Tetragonal Li4PH from first principles

Li4PH was built from Li4NH (I41/a) by replacing N by P.

How was it computed?
Our DFT code relaxed the cell in PBEsol, with our DFT code's soft PAW datasets, plane waves to 420 eV, Gaussian smearing of 0.02 eV. That geometry also served for the hybrid HSE06@PBE (GPAW). A copy was also relaxed with r2SCAN+D4 (our DFT code).

Computing times, on virtual CPUs of a shared Intel Xeon (Granite Rapids) server
Method | k-points | One run
PBEsol (our DFT code) | 8×8×8 | 68 s on 1 CPU
r2SCAN+D4 (our DFT code) | 8×8×8 | 49 s on 1 CPU
HSE06@PBE (GPAW) | 4×4×4 | not given
One run is the wall time to compute the 12-atom cell from scratch, at fixed geometry with those k-points, plus any analysis of its bands, orbitals and charges, which differs between methods.

The formation energy's elemental references include orthorhombic P.

Where are the atoms?
The crystal is tetragonal (I41/a). Its primitive cell in fractional coordinates:
a, b, c = 7.091, 7.091, 7.091 Å; α, β, γ = 136.34°, 136.34°, 63.45°
H 0 0 0
H 0.75 0.25 0.5
Li 0.1994 0.0575 0.4128
Li 0.8075 0.8947 0.3581
Li 0.5366 0.4494 0.6419
Li 0.6447 0.7866 0.5872
Li 0.5506 0.1925 0.0872
Li 0.9425 0.3553 0.1419
Li 0.2134 0.8006 0.8581
Li 0.1053 0.4634 0.9128
P 0.5 0.5 0
P 0.25 0.75 0.5

What does the calculation predict?
Band gap (eV): PBEsol gives 1.09, HSE06@PBE gives 1.85, r2SCAN+D4 gives 1.57
Formation energy (eV/atom): PBEsol gives −0.534
Volume per atom (Å³): PBEsol gives 13.98, r2SCAN+D4 gives 14.20
Mean static permittivity: PBEsol gives 18.0, r2SCAN+D4 gives 14.6
Bulk modulus (GPa): PBEsol gives 31
Harmonic-mean electron mass (m_e): PBEsol gives 0.332

In PBEsol the gap is indirect; the valence edge is mainly P p; the conduction edge is mainly Li s.

What is known of its stability?
At 0 K, PBEsol finds no imaginary vibration at the zone centre.